Relaxed structures from a DFT study of W on Al's site in AlF3 (R-3c)

They can include metastable forms and reference structures, such as a clean host or a free molecule. Learned potentials proposed many of the starting structures, and made any amorphous part.

A periodic cell (Al15F48W, charge +3), relaxed in r2SCAN:
64
Lattice="-4.884 -8.4593 0 -9.768 0 0 -4.884 -2.8198 -8.323" pbc="T T T"
F -11.106 -8.18 -7.359
F -6.898 -5.532 -7.356
F -11.297 -3.211 -7.361
F -14.304 -9.892 -7.275
F -9.124 -9.921 -7.266
F -16.065 -8.045 -7.276
F -13.583 -7.44 -7.273
F -13.792 -4.06 -7.27
F -6.385 -2.946 -7.273
F -8.746 -7.384 -7.227
F -11.785 -5.655 -7.223
F -8.77 -3.884 -7.221
Al -14.65 -8.46 -6.239
Al -9.814 -8.286 -6.12
Al -7.451 -4.357 -6.12
Al -12.033 -4.277 -6.12
F -10.781 -9.538 -5.285
F -5.884 -4.57 -5.284
F -12.634 -2.811 -5.285
F -15.71 -9.485 -5.206
F -13.234 -8.865 -5.201
F -15.005 -7.03 -5.202
F -10.404 -6.95 -5.184
F -8.311 -5.537 -5.183
F -10.581 -4.431 -5.183
F -8.401 -8.753 -5.143
F -13.146 -5.266 -5.146
F -7.753 -2.901 -5.142
Al -14.65 -5.64 -4.162
Al -9.766 -5.639 -4.159
Al -12.206 -1.411 -4.162
Al -7.324 -1.41 -4.162
F -11.776 -8.379 -3.183
F -6.388 -6.011 -3.181
F -11.131 -2.53 -3.183
F -8.949 -6.85 -3.138
F -11.221 -5.744 -3.14
F -9.128 -4.328 -3.136
F -4.526 -4.248 -3.125
F -6.295 -2.413 -3.125
F -3.822 -1.796 -3.123
F -6.899 -8.467 -3.043
F -13.648 -6.708 -3.043
F -8.749 -1.741 -3.041
Al -7.494 -7.004 -2.202
Al -12.083 -6.924 -2.204
Al -9.719 -2.988 -2.202
Al -4.881 -2.82 -2.087
F -13.145 -8.326 -1.056
F -10.764 -7.397 -1.103
F -5.738 -7.218 -1.059
F -7.747 -5.625 -1.102
F -10.784 -3.894 -1.097
F -5.948 -3.839 -1.051
F -10.405 -1.357 -1.062
F -8.235 -8.07 -0.965
F -12.635 -5.749 -0.966
F -3.468 -3.235 -1.049
F -8.423 -3.096 -0.965
F -5.228 -1.388 -1.05
W -4.893 -8.459 -0.012
Al -12.207 -4.229 -0.002
Al -7.324 -4.23 -0.002
Al -4.881 -0.001 -0.001

A periodic cell (Al15F48W, charge +1, atomic moments summing to 2 μB), relaxed in r2SCAN:
64
Lattice="-4.884 -8.4593 0 -9.768 0 0 -4.884 -2.8198 -8.323" pbc="T T T"
W -4.882 -2.819 -8.322
F -14.261 -9.881 -7.277
F -11.151 -8.158 -7.33
F -16.075 -8.083 -7.277
F -13.612 -7.413 -7.276
F -6.895 -5.581 -7.33
F -11.25 -3.181 -7.324
F -9.167 -9.815 -7.175
F -8.748 -7.352 -7.247
F -11.759 -5.669 -7.242
F -13.68 -4.07 -7.176
F -8.796 -3.901 -7.242
F -6.456 -3.038 -7.186
Al -14.65 -8.459 -6.242
Al -9.772 -8.381 -6.183
Al -12.137 -4.263 -6.182
Al -7.388 -4.275 -6.184
F -15.689 -9.505 -5.212
F -10.78 -9.54 -5.237
F -13.227 -8.834 -5.208
F -15.039 -7.04 -5.207
F -10.284 -7.007 -5.197
F -8.32 -5.406 -5.196
F -5.877 -4.57 -5.246
F -10.691 -4.506 -5.195
F -12.638 -2.807 -5.242
F -8.363 -8.737 -5.124
F -13.152 -5.308 -5.129
F -7.781 -2.876 -5.126
Al -14.65 -5.639 -4.163
Al -9.766 -5.64 -4.163
Al -12.208 -1.41 -4.163
Al -7.324 -1.41 -4.163
F -11.751 -8.404 -3.199
F -6.38 -5.971 -3.196
F -11.168 -2.542 -3.201
F -6.894 -8.472 -3.083
F -8.841 -6.773 -3.13
F -13.655 -6.709 -3.08
F -11.211 -5.873 -3.13
F -9.248 -4.273 -3.129
F -4.493 -4.239 -3.118
F -6.305 -2.446 -3.117
F -3.843 -1.775 -3.113
F -8.752 -1.739 -3.088
Al -12.143 -7.004 -2.141
Al -7.395 -7.016 -2.144
Al -9.759 -2.898 -2.143
Al -4.882 -2.82 -2.083
F -10.364 -1.464 -1.151
F -13.076 -8.241 -1.139
F -10.736 -7.379 -1.083
F -5.852 -7.209 -1.15
F -7.773 -5.61 -1.084
F -10.783 -3.926 -1.079
F -8.282 -8.099 -1.002
F -12.637 -5.698 -0.996
F -5.92 -3.866 -1.049
F -3.457 -3.196 -1.049
F -8.381 -3.121 -0.996
F -5.27 -1.398 -1.048
Al -12.208 -4.23 -0.001
Al -7.324 -4.23 -0.001
Al -4.881 0 -0.001

A periodic cell (Al15F48W, charge -1, atomic moments summing to 1.9 μB), relaxed in r2SCAN:
64
Lattice="-4.884 -8.4593 0 -9.768 0 0 -4.884 -2.8198 -8.323" pbc="T T T"
Al -12.228 -7.089 -8.321
F -14.265 -9.903 -7.289
F -16.109 -8.117 -7.273
F -13.665 -7.428 -7.281
F -8.765 -7.35 -7.258
F -11.824 -5.666 -7.293
F -6.925 -5.616 -7.317
F -13.729 -3.992 -7.288
F -11.266 -3.165 -7.297
F -11.22 -8.089 -7.203
F -8.863 -3.945 -7.242
F -6.537 -3.068 -7.209
F -9.222 -9.81 -7.092
Al -14.684 -8.491 -6.252
Al -12.297 -4.251 -6.28
Al -9.771 -8.424 -6.19
Al -7.394 -4.248 -6.225
F -15.706 -9.572 -5.246
F -10.819 -9.563 -5.221
F -13.261 -8.84 -5.208
F -15.095 -7.082 -5.216
F -10.219 -7.06 -5.153
F -8.349 -5.362 -5.219
F -13.268 -5.312 -5.199
F -10.813 -4.61 -5.223
F -5.955 -4.599 -5.188
F -12.687 -2.835 -5.22
F -8.363 -8.753 -5.116
F -7.832 -2.867 -5.132
Al -4.922 -5.675 -4.156
Al -2.475 -1.451 -4.175
Al -7.348 -1.421 -4.164
Al -9.731 -5.668 -4.133
F -11.725 -8.439 -3.214
F -13.572 -6.718 -3.212
F -9.317 -4.219 -3.161
F -11.214 -2.571 -3.198
F -6.906 -8.547 -3.146
F -8.732 -6.706 -3.081
F -6.308 -6.089 -3.123
F -11.176 -5.933 -3.127
F -4.514 -4.258 -3.117
F -6.346 -2.489 -3.128
F -3.9 -1.8 -3.118
F -8.78 -1.729 -3.098
Al -12.157 -7.029 -2.145
Al -9.795 -2.856 -2.109
Al -4.923 -2.847 -2.08
Al -7.146 -7.213 -1.907
F -13.101 -8.181 -1.227
F -10.763 -7.404 -1.069
F -12.52 -5.643 -1.06
F -10.787 -3.928 -1.058
F -8.38 -3.213 -1.051
F -10.375 -1.508 -1.12
F -8.426 -8.218 -1.05
F -7.707 -5.718 -0.977
F -5.952 -3.866 -1.045
F -3.485 -3.191 -1.049
F -5.371 -1.447 -1.042
F -5.074 -6.281 -0.944
W -5.144 -8.128 -0.28
Al -2.457 -4.237 -0.006
Al -4.939 -0.039 -0.002

A periodic cell (Al15F48W, charge -3), relaxed in r2SCAN:
64
Lattice="-4.884 -8.4593 0 -9.768 0 0 -4.884 -2.8198 -8.323" pbc="T T T"
Al -17.02 -7.003 -8.318
Al -9.752 -2.831 -8.306
F -14.184 -9.889 -7.267
F -9.235 -9.772 -7.316
F -16.039 -8.131 -7.277
F -13.571 -7.498 -7.332
F -8.726 -7.384 -7.328
F -11.855 -5.619 -7.329
F -14.521 -5.163 -7.301
F -8.779 -3.909 -7.25
F -11.181 -3.129 -7.334
F -11.153 -8.072 -7.229
F -7.057 -5.733 -7.097
F -6.428 -3.047 -7.064
Al -12.807 -4.103 -6.793
Al -14.596 -8.461 -6.258
Al -9.68 -8.473 -6.257
Al -7.345 -4.221 -6.187
F -12.61 -2.789 -5.255
F -15.583 -9.507 -5.205
F -10.721 -9.543 -5.201
F -13.14 -8.77 -5.237
F -8.257 -8.79 -5.191
F -10.061 -7.07 -5.165
F -14.993 -7.036 -5.237
F -13.219 -5.164 -5.247
F -10.666 -4.574 -5.231
F -8.25 -5.288 -5.095
F -5.92 -4.51 -5.099
F -7.793 -2.813 -5.123
Al -12.156 -9.855 -4.168
Al -14.591 -5.599 -4.217
Al -12.14 -1.472 -4.189
Al -9.741 -5.505 -4.143
F -6.913 -8.452 -3.183
F -11.684 -8.419 -3.173
F -13.547 -6.66 -3.201
F -6.253 -5.995 -3.177
F -8.683 -1.664 -3.173
F -8.716 -6.647 -3.072
F -11.16 -5.951 -3.141
F -9.349 -4.157 -3.072
F -4.424 -4.23 -3.106
F -6.25 -2.463 -3.115
F -11.107 -2.406 -3.093
F -3.824 -1.769 -3.126
Al -7.255 -7.074 -2.091
Al -12.126 -6.999 -2.119
Al -4.827 -2.823 -2.078
Al -9.691 -2.47 -1.806
F -5.793 -7.356 -1.176
F -8.151 -3.332 -1.198
F -13.086 -8.017 -1.129
F -10.685 -7.355 -1.077
F -12.529 -5.586 -1.073
F -3.424 -3.189 -1.053
F -5.25 -1.407 -1.064
F -8.326 -8.095 -1.033
F -7.614 -5.696 -1.004
F -10.692 -3.864 -0.973
F -5.776 -3.906 -1.005
F -1.62 -1.516 -0.719
W -9.702 -0.518 -0.098
Al -7.259 -4.24 -0.008

A periodic cell (Al15F48W, charge -3, atomic moments summing to 1.8 μB), relaxed in r2SCAN:
64
Lattice="-4.884 -8.4593 0 -9.768 0 0 -4.884 -2.8198 -8.323" pbc="T T T"
Al -12.11 -7.066 -8.314
Al -17.045 -6.992 -8.309
F -11.817 -5.598 -7.354
F -14.636 -5.288 -7.442
F -14.178 -9.865 -7.279
F -16.035 -8.105 -7.276
F -13.55 -7.495 -7.334
F -8.748 -7.348 -7.313
F -11.148 -3.097 -7.322
F -9.21 -9.745 -7.234
F -11.148 -8.044 -7.18
F -8.772 -3.858 -7.249
F -7.108 -5.725 -7.077
F -6.37 -2.942 -6.941
Al -12.651 -4.028 -6.714
Al -14.59 -8.447 -6.264
Al -9.671 -8.46 -6.237
Al -7.322 -4.169 -6.213
F -13.243 -5.166 -5.295
F -12.621 -2.759 -5.275
F -15.585 -9.505 -5.216
F -13.134 -8.757 -5.244
F -8.243 -8.731 -5.157
F -14.989 -7.039 -5.226
F -10.744 -4.575 -5.221
F -10.704 -9.504 -5.149
F -10.067 -7.05 -5.143
F -8.294 -5.222 -5.113
F -5.931 -4.546 -5.099
F -7.807 -2.81 -5.089
Al -12.15 -9.84 -4.174
Al -14.584 -5.599 -4.219
Al -9.76 -5.525 -4.167
Al -12.152 -1.439 -4.195
F -6.895 -8.454 -3.183
F -11.697 -8.412 -3.154
F -13.533 -6.651 -3.199
F -8.695 -1.663 -3.214
F -8.67 -6.586 -3.067
F -11.147 -5.952 -3.107
F -6.208 -6.008 -3.135
F -4.417 -4.211 -3.134
F -9.379 -4.13 -3.109
F -6.262 -2.455 -3.098
F -11.158 -2.442 -3.138
F -3.84 -1.75 -3.143
Al -7.21 -7.094 -2.073
Al -12.146 -7.006 -2.083
Al -4.827 -2.813 -2.084
Al -9.671 -2.662 -1.969
F -5.755 -7.527 -1.182
F -8.133 -3.42 -1.23
F -13.071 -8.067 -1.097
F -8.353 -8.059 -1.073
F -10.694 -7.337 -1.058
F -3.433 -3.197 -1.071
F -5.244 -1.397 -1.056
F -7.51 -5.746 -0.95
F -12.575 -5.604 -1.043
F -10.755 -3.915 -1.038
F -5.76 -3.908 -1.01
F -1.805 -1.408 -0.623
W -9.682 -0.78 -0.222
Al -9.725 -8.444 -0.001

A periodic cell (Al15F48W, charge -2, atomic moments summing to 0.9 μB), relaxed in r2SCAN:
64
Lattice="-4.884 -8.4593 0 -9.768 0 0 -4.884 -2.8198 -8.323" pbc="T T T"
W -14.248 -3.292 -7.905
F -14.563 -5.186 -7.47
F -14.137 -9.826 -7.292
F -9.162 -9.744 -7.312
F -16.053 -8.097 -7.282
F -11.169 -8.109 -7.303
F -13.57 -7.444 -7.284
F -8.767 -7.353 -7.296
F -11.747 -5.64 -7.315
F -8.77 -3.884 -7.27
F -7.08 -5.665 -7.239
F -11.046 -3.045 -7.226
F -6.447 -3.108 -7.113
Al -12.372 -4.091 -6.404
Al -9.742 -8.466 -6.268
Al -14.612 -8.437 -6.253
Al -7.365 -4.235 -6.196
F -10.768 -9.553 -5.239
F -15.628 -9.481 -5.215
F -13.194 -8.788 -5.192
F -8.326 -8.751 -5.167
F -10.189 -7.073 -5.191
F -15.033 -7.04 -5.207
F -13.2 -5.277 -5.174
F -8.366 -5.311 -5.187
F -10.815 -4.584 -5.245
F -5.957 -4.577 -5.127
F -12.599 -2.764 -5.129
F -7.816 -2.837 -5.103
Al -12.19 -9.857 -4.161
Al -17.059 -9.839 -4.157
Al -14.615 -5.616 -4.176
Al -9.808 -5.612 -4.191
F -11.703 -8.413 -3.194
F -6.881 -8.427 -3.154
F -6.295 -5.953 -3.159
F -9.35 -4.212 -3.154
F -11.163 -2.528 -3.229
F -13.61 -6.696 -3.112
F -8.738 -6.668 -3.116
F -11.2 -5.94 -3.12
F -4.444 -4.199 -3.12
F -6.27 -2.439 -3.124
F -8.713 -1.706 -3.095
F -3.836 -1.701 -3.079
Al -12.156 -7.037 -2.084
Al -7.248 -7.026 -2.055
Al -9.788 -2.803 -2.087
Al -4.854 -2.791 -2.079
F -10.46 -1.444 -1.249
F -12.961 -8.178 -1.076
F -8.299 -8.12 -1.058
F -10.659 -7.317 -1.08
F -5.863 -7.274 -1.073
F -7.75 -5.599 -1.06
F -10.783 -3.945 -1.071
F -5.866 -3.869 -1.063
F -8.303 -3.197 -1.134
F -3.43 -3.158 -1.063
F -12.61 -5.639 -1.03
F -5.277 -1.381 -1.039
Al -9.71 -8.419 -0.001
Al -12.198 -4.221 -0.001
Al -7.307 -4.199 -0.012

A periodic cell (Al15F48W, atomic moments summing to 2.9 μB), relaxed in r2SCAN:
64
Lattice="-4.884 -8.4593 0 -9.768 0 0 -4.884 -2.8198 -8.323" pbc="T T T"
F -14.254 -9.881 -7.269
F -11.163 -8.15 -7.321
F -16.079 -8.091 -7.269
F -13.618 -7.404 -7.271
F -6.893 -5.595 -7.323
F -11.236 -3.174 -7.315
F -9.113 -9.735 -7.18
F -8.748 -7.303 -7.24
F -11.717 -5.692 -7.236
F -13.637 -4.156 -7.18
F -8.833 -3.924 -7.239
F -6.545 -3.029 -7.183
Al -14.65 -8.459 -6.243
Al -9.753 -8.401 -6.205
Al -12.163 -4.268 -6.204
Al -7.378 -4.25 -6.206
F -15.679 -9.504 -5.206
F -10.777 -9.543 -5.235
F -13.226 -8.828 -5.21
F -15.04 -7.043 -5.208
F -10.257 -7.02 -5.196
F -8.322 -5.377 -5.198
F -5.872 -4.567 -5.245
F -10.715 -4.523 -5.196
F -12.641 -2.804 -5.244
F -8.351 -8.718 -5.101
F -13.137 -5.324 -5.1
F -7.801 -2.877 -5.101
Al -14.65 -5.639 -4.163
Al -9.766 -5.639 -4.163
Al -12.208 -1.41 -4.162
Al -7.324 -1.41 -4.163
F -11.731 -8.402 -3.224
F -6.394 -5.956 -3.225
F -11.18 -2.562 -3.224
F -6.891 -8.475 -3.081
F -8.816 -6.756 -3.129
F -13.659 -6.711 -3.08
F -11.209 -5.902 -3.127
F -9.274 -4.259 -3.128
F -4.491 -4.236 -3.117
F -6.305 -2.451 -3.116
F -3.852 -1.776 -3.119
F -8.754 -1.736 -3.09
Al -12.153 -7.029 -2.119
Al -7.369 -7.011 -2.121
Al -9.778 -2.877 -2.12
Al -4.882 -2.82 -2.082
F -12.987 -8.249 -1.143
F -10.699 -7.355 -1.086
F -5.894 -7.123 -1.145
F -7.814 -5.587 -1.089
F -10.784 -3.977 -1.087
F -5.913 -3.875 -1.054
F -3.453 -3.189 -1.057
F -10.419 -1.544 -1.146
F -5.278 -1.398 -1.056
F -8.296 -8.105 -1.01
F -12.639 -5.684 -1.002
F -8.368 -3.129 -1.005
Al -12.208 -4.229 -0.002
Al -7.324 -4.229 -0.001
W -9.766 -0.003 -0.002
Al -4.882 0 -0.001

A periodic cell (Al15F48W, charge +2, atomic moments summing to 1 μB), relaxed in r2SCAN:
64
Lattice="-4.884 -8.4593 0 -9.768 0 0 -4.884 -2.8198 -8.323" pbc="T T T"
F -11.276 -3.201 -7.351
F -14.283 -9.892 -7.28
F -11.134 -8.169 -7.348
F -16.072 -8.075 -7.281
F -13.601 -7.432 -7.283
F -6.898 -5.572 -7.338
F -9.143 -9.836 -7.228
F -8.749 -7.365 -7.245
F -11.783 -5.659 -7.238
F -13.739 -4.039 -7.221
F -8.781 -3.895 -7.237
F -6.398 -3.055 -7.208
Al -14.652 -8.464 -6.245
Al -9.785 -8.352 -6.168
Al -12.084 -4.271 -6.154
Al -7.419 -4.321 -6.156
F -10.781 -9.545 -5.264
F -5.884 -4.578 -5.257
F -12.635 -2.814 -5.266
F -15.698 -9.501 -5.213
F -13.231 -8.852 -5.209
F -15.024 -7.039 -5.21
F -10.329 -6.99 -5.201
F -8.312 -5.467 -5.186
F -13.156 -5.286 -5.151
F -10.638 -4.475 -5.198
F -8.377 -8.75 -5.138
F -7.768 -2.89 -5.141
Al -14.649 -5.643 -4.167
Al -9.766 -5.644 -4.167
Al -12.208 -1.414 -4.168
Al -7.324 -1.414 -4.167
F -11.763 -8.398 -3.193
F -6.375 -6 -3.182
F -11.155 -2.537 -3.196
F -6.897 -8.473 -3.068
F -8.894 -6.813 -3.136
F -13.647 -6.709 -3.077
F -11.219 -5.821 -3.148
F -9.203 -4.298 -3.133
F -4.507 -4.248 -3.124
F -6.3 -2.435 -3.124
F -3.832 -1.786 -3.121
F -8.75 -1.743 -3.069
Al -12.112 -6.968 -2.178
Al -7.447 -7.015 -2.181
Al -9.746 -2.936 -2.166
Al -4.88 -2.823 -2.089
F -13.132 -8.234 -1.127
F -10.749 -7.392 -1.098
F -5.792 -7.249 -1.114
F -7.747 -5.628 -1.096
F -10.783 -3.922 -1.089
F -5.93 -3.855 -1.051
F -3.459 -3.212 -1.054
F -10.388 -1.451 -1.106
F -5.247 -1.394 -1.055
F -8.253 -8.087 -0.983
F -12.633 -5.715 -0.996
F -8.398 -3.118 -0.986
Al -12.208 -4.234 -0.006
Al -7.324 -4.233 -0.005
W -9.763 -0.005 -0.004
Al -4.881 -0.004 -0.006

A periodic cell (Al15F48W, charge -5), relaxed in r2SCAN:
64
Lattice="-4.884 -8.4593 0 -9.768 0 0 -4.884 -2.8198 -8.323" pbc="T T T"
Al -7.324 -7.046 -8.235
F -14.982 -9.855 -7.475
F -6.924 -5.599 -7.476
F -11.267 -3.406 -7.412
F -18.195 -9.884 -7.336
F -8.799 -7.482 -7.309
F -13.705 -7.44 -7.316
F -11.856 -5.745 -7.327
F -13.68 -4.108 -7.25
F -8.707 -3.588 -7.306
F -11.202 -7.994 -7.183
F -16.141 -7.989 -7.08
Al -7.012 -2.713 -6.989
F -12.879 -9.685 -6.943
Al -9.763 -8.89 -6.512
Al -14.603 -8.586 -6.262
Al -12.276 -4.365 -6.261
F -10.812 -4.674 -5.279
F -15.644 -9.64 -5.174
F -8.387 -8.929 -5.175
F -15.05 -7.162 -5.178
F -10.204 -7.195 -5.229
F -13.192 -5.44 -5.154
F -8.368 -5.396 -5.231
F -12.602 -2.928 -5.199
F -7.652 -2.789 -5.189
F -10.753 -9.545 -5.064
F -5.8 -4.595 -5.047
F -13.346 -8.76 -4.936
Al -9.674 -5.818 -4.26
Al -4.965 -5.74 -4.152
Al -12.231 -1.481 -4.174
Al -7.327 -1.445 -4.119
F -11.733 -8.489 -3.19
F -13.616 -6.768 -3.151
F -11.242 -5.991 -3.221
F -9.404 -4.275 -3.177
F -3.897 -1.903 -3.151
F -6.936 -8.616 -3.107
F -8.835 -6.77 -3.097
F -11.236 -2.596 -3.14
F -6.327 -2.54 -3.068
F -8.74 -1.856 -3.073
F -6.262 -6.233 -3.012
F -4.438 -4.373 -3.033
Al -12.189 -7.063 -2.149
Al -9.798 -2.945 -2.073
Al -4.885 -2.948 -2.091
Al -6.802 -7.382 -1.597
F -10.729 -7.525 -1.282
F -13.012 -8.284 -1.215
F -8.463 -8.172 -1.149
F -8.328 -3.325 -1.087
F -3.463 -3.281 -1.096
F -5.274 -1.535 -1.057
F -7.649 -5.775 -1.006
F -12.416 -5.682 -1.031
F -10.735 -4.059 -1.049
F -5.94 -3.9 -1.043
F -10.231 -1.63 -1.034
F -5.021 -6.227 -0.773
Al -4.973 -0.049 -0.097
W -5.063 -8.194 -0.006
Al -7.334 -4.361 -0.007

A periodic cell (Al15F48W, charge -4, atomic moments summing to 0.9 μB), relaxed in r2SCAN:
64
Lattice="-4.884 -8.4593 0 -9.768 0 0 -4.884 -2.8198 -8.323" pbc="T T T"
Al -12.185 -7.213 -8.321
Al -7.297 -7.002 -8.293
F -6.832 -5.601 -7.463
F -14.776 -9.874 -7.374
F -11.294 -3.331 -7.387
F -13.651 -7.512 -7.291
F -8.753 -7.335 -7.273
F -11.811 -5.771 -7.297
F -13.669 -4.15 -7.284
F -8.787 -3.75 -7.332
F -16.158 -8.042 -7.16
F -11.114 -8.05 -7.196
F -12.566 -9.921 -7.069
F -8.981 -9.809 -7.079
Al -7.067 -3.095 -6.986
Al -12.279 -4.357 -6.265
Al -14.69 -8.523 -6.236
Al -9.684 -8.465 -6.217
F -8.385 -5.456 -5.267
F -10.814 -4.641 -5.252
F -15.68 -9.606 -5.172
F -10.716 -9.557 -5.172
F -15.071 -7.132 -5.188
F -10.263 -7.136 -5.179
F -12.636 -2.881 -5.229
F -7.668 -2.878 -5.173
F -13.327 -8.832 -5.093
F -8.307 -8.757 -5.073
F -13.191 -5.42 -5.145
F -5.8 -4.582 -5.062
Al -9.663 -5.737 -4.207
Al -12.222 -1.493 -4.151
Al -7.309 -1.465 -4.199
Al -4.962 -5.71 -4.137
F -11.743 -8.477 -3.244
F -13.614 -6.769 -3.16
F -11.228 -5.954 -3.187
F -9.319 -4.272 -3.193
F -11.204 -2.63 -3.175
F -3.898 -1.877 -3.157
F -6.911 -8.638 -3.084
F -8.834 -6.774 -3.108
F -6.306 -2.525 -3.116
F -8.715 -1.844 -3.112
F -6.274 -6.224 -3.033
F -4.431 -4.351 -3.024
Al -12.189 -7.051 -2.146
Al -9.745 -2.957 -2.112
Al -4.897 -2.914 -2.091
Al -6.871 -7.409 -1.658
F -12.965 -8.247 -1.163
F -8.509 -8.199 -1.169
F -10.74 -7.43 -1.208
F -10.731 -4.07 -1.102
F -8.312 -3.347 -1.073
F -3.457 -3.207 -1.088
F -10.199 -1.663 -1.092
F -5.352 -1.506 -1.075
F -7.654 -5.796 -1.006
F -12.512 -5.657 -1.018
F -5.918 -3.917 -1.046
F -5.146 -6.35 -0.769
W -5.139 -8.3 -0.103
Al -4.986 -0.041 -0.085

A periodic cell (Al15F48W, charge -2, atomic moments summing to 2.8 μB), relaxed in r2SCAN:
64
Lattice="-4.884 -8.4593 0 -9.768 0 0 -4.884 -2.8198 -8.323" pbc="T T T"
Al -14.577 -11.228 -8.303
Al -7.311 -7.024 -8.276
W -14.272 -3.124 -7.937
F -11.826 -5.548 -7.409
F -14.129 -9.808 -7.269
F -9.302 -9.616 -7.301
F -13.618 -7.357 -7.274
F -16.056 -8.085 -7.248
F -11.198 -7.971 -7.177
F -8.734 -7.26 -7.193
F -6.893 -5.616 -7.22
F -8.712 -3.855 -7.245
F -11.055 -3.042 -7.22
F -6.354 -3.1 -7.037
Al -12.397 -4.07 -6.374
Al -14.609 -8.417 -6.228
Al -9.768 -8.375 -6.178
Al -7.344 -4.22 -6.145
F -10.862 -4.602 -5.274
F -15.642 -9.475 -5.227
F -10.8 -9.511 -5.194
F -15.045 -7.029 -5.162
F -13.239 -5.298 -5.193
F -8.366 -5.287 -5.168
F -13.213 -8.778 -5.149
F -8.35 -8.77 -5.149
F -10.176 -7.026 -5.081
F -5.922 -4.566 -5.108
F -12.655 -2.753 -5.119
F -7.799 -2.818 -5.054
Al -17.044 -9.841 -4.125
Al -12.209 -9.838 -4.086
Al -14.613 -5.614 -4.116
Al -9.822 -5.528 -4.127
F -11.137 -2.56 -3.309
F -11.691 -8.378 -3.169
F -6.918 -8.332 -3.242
F -9.433 -4.12 -3.171
F -13.611 -6.694 -3.059
F -11.233 -5.9 -3.076
F -6.298 -5.882 -3.102
F -4.402 -4.183 -3.1
F -6.243 -2.413 -3.082
F -8.74 -6.568 -3.033
F -3.808 -1.693 -3.025
F -8.724 -1.631 -2.972
Al -12.146 -7.025 -2.04
Al -7.237 -7.032 -2.037
Al -4.829 -2.788 -2.036
Al -9.838 -2.683 -1.908
F -8.103 -3.453 -1.417
F -10.884 -1.336 -1.436
F -12.885 -8.278 -1.065
F -5.795 -7.29 -1.133
F -10.82 -3.979 -1.072
F -8.285 -8.14 -1.046
F -10.644 -7.297 -1.05
F -5.765 -3.914 -1.002
F -3.411 -3.141 -0.999
F -5.269 -1.382 -0.992
F -12.639 -5.67 -0.943
F -7.682 -5.732 -0.88
F -9.397 -2.292 -0.089
Al -7.3 -4.193 -0.036

A periodic cell (Al15F48W, charge -2, atomic moments summing to 2.8 μB), relaxed in r2SCAN:
64
Lattice="-4.884 -8.4593 0 -9.768 0 0 -4.884 -2.8198 -8.323" pbc="T T T"
F -14.253 -9.888 -7.26
F -16.112 -8.118 -7.27
F -13.666 -7.42 -7.301
F -8.77 -7.328 -7.258
F -6.922 -5.636 -7.328
F -11.198 -3.197 -7.323
F -9.227 -9.768 -7.214
F -11.239 -8.124 -7.246
F -11.774 -5.719 -7.191
F -13.624 -4.119 -7.162
F -8.861 -3.965 -7.246
F -6.583 -3.07 -7.134
Al -14.667 -8.471 -6.26
Al -9.785 -8.436 -6.23
Al -12.194 -4.253 -6.213
Al -7.415 -4.281 -6.208
F -15.031 -7.041 -5.268
F -10.812 -9.572 -5.234
F -15.675 -9.533 -5.242
F -13.243 -8.834 -5.213
F -8.37 -8.757 -5.155
F -10.293 -7.051 -5.236
F -8.356 -5.394 -5.218
F -10.743 -4.575 -5.188
F -5.924 -4.594 -5.228
F -12.62 -2.781 -5.242
F -13.177 -5.286 -5.069
F -7.853 -2.891 -5.098
Al -7.354 -1.425 -4.168
Al -7.32 -9.841 -4.149
Al -9.762 -5.723 -4.124
Al -4.916 -5.661 -4.15
F -6.408 -6.1 -3.3
F -11.196 -2.613 -3.252
F -11.743 -8.44 -3.215
F -13.63 -6.761 -3.177
F -6.833 -8.533 -3.125
F -8.903 -6.803 -3.145
F -11.273 -5.915 -3.145
F -9.297 -4.268 -3.146
F -4.551 -4.224 -3.131
F -6.329 -2.464 -3.148
F -3.868 -1.8 -3.145
F -8.777 -1.749 -3.086
Al -12.186 -7.049 -2.122
Al -9.813 -2.915 -2.131
Al -4.901 -2.805 -2.096
Al -6.623 -7.011 -1.673
F -13.072 -8.231 -1.176
F -5.288 -5.862 -1.23
F -10.759 -7.365 -1.064
F -10.811 -4.034 -1.1
F -3.475 -3.205 -1.07
F -10.486 -1.66 -1.133
F -5.279 -1.352 -1.12
F -8.315 -8.112 -0.982
F -12.59 -5.695 -1.012
F -7.731 -5.624 -1.045
F -6.007 -3.633 -1.002
F -8.423 -3.17 -1.009
W -5.098 -8.39 -0.174
Al -9.732 -8.446 -0.044
Al -2.469 -4.259 -0.017
Al -7.339 -4.238 -0.001
